Relaxed structures: MgNi3O4

Hydrostatic pressure was applied to MgNi3O4. The atoms and the lattice relaxed at each pressure.

MgNi3O4 (R-3m), at 1.5 GPa, spin-polarized, relaxed in PBEsol (VASP):
{"group": "R-3m", "cell": {"a": 5.84, "c": 7.128}, "sites": [["Mg", "3a", 0, 0, 0], ["Ni", "9e", 0, 0.5, 0], ["O", "3b", 0, 0, 0.5], ["O", "9d", 0, 0.5, 0.5]]}

MgNi3O4 (R-3m), at 3 GPa, spin-polarized, relaxed in PBEsol (VASP):
{"group": "R-3m", "cell": {"a": 5.827, "c": 7.111}, "sites": [["Mg", "3a", 0, 0, 0], ["Ni", "9e", 0, 0.5, 0], ["O", "3b", 0, 0, 0.5], ["O", "9d", 0, 0.5, 0.5]]}

MgNi3O4 (R-3m), at 6 GPa, spin-polarized, relaxed in PBEsol (VASP):
{"group": "R-3m", "cell": {"a": 5.802, "c": 7.079}, "sites": [["Mg", "3a", 0, 0, 0], ["Ni", "9e", 0, 0.5, 0], ["O", "3b", 0, 0, 0.5], ["O", "9d", 0, 0.5, 0.5]]}
